Computed properties of Ba2NiCrO6 (P4/mmm)

This crystal was modelled from Ba2MnFeO6 (P4/mmm; itself made from BaFeO3 by substitution) by replacing Fe by Cr, then replacing Mn by Ni.

Method
VASP relaxed the cell in PBEsol, with PBE PAW potentials (O, Cr_pv, Ni, Ba_sv), a 520 eV cutoff, Gaussian smearing of 0.1 eV. That geometry also served for the hybrid HSE06 (our DFT code) and LDA+U (our DFT code; an effective U of 3.7 eV on Cr d and 4.5 eV on Mn d and 5.3 eV on Ni d and 3.1 eV on V d (orthogonalised atomic orbitals)).

Computing times, on virtual CPUs of a shared Intel Xeon (Granite Rapids) server
Method | k-points | One run
PBEsol (VASP) | 9×9×4 | not given
LDA+U (our DFT code) | 9×9×4 | 3 min on 1 CPU
r2SCAN (our DFT code) | 9×9×4 | 2.3 min on 2 CPUs
HSE06 (our DFT code) | 5×5×3 | 4.5 min on 4 CPUs
One run is the wall time to compute the 10-atom cell from scratch, at fixed geometry with those k-points, plus any analysis of its bands, orbitals and charges, which differs between methods.

A machine-learned potential finds that this structure, once disturbed, distorts and gains at least 74 meV per atom. The density of states is a broadened average over interpolated bands, and can be 20% or more from the value at the Fermi level itself. The spins were started parallel, and another order may lie lower.

Structure
The crystal is tetragonal (P4/mmm). Its primitive cell in POSCAR format:
Ba2NiCrO6
1.0
-3.7862 0 0
0 -3.7862 0
0 0 8.6566
O Ni Cr Ba
6 1 1 2
Direct
0.5 0.5 0.7052
0 0.5 0
0.5 0 0
0.5 0.5 0.2948
0 0.5 0.5
0.5 0 0.5
0.5 0.5 0
0.5 0.5 0.5
0 0 0.7607
0 0 0.2393

Stability
At 0 K, the machine-learned potential CHGNet 0.3.0 finds it unstable, with imaginary vibration at the zone centre (down to 208i cm⁻¹).

Properties
Property | Method and value
Formation energy (eV/atom) | PBEsol gives −2.008
Spin moment per atom (μB) | PBEsol gives 0.09, HSE06 gives 0.21, LDA+U gives 0.11
Volume per atom (Å³) | PBEsol gives 12.41
Density of states at E_F (states/eV per atom) | PBEsol gives 0.64, LDA+U gives 0.42

It has no band gap in PBEsol, and the states at the Fermi level are mainly Ni d, Cr d and O p.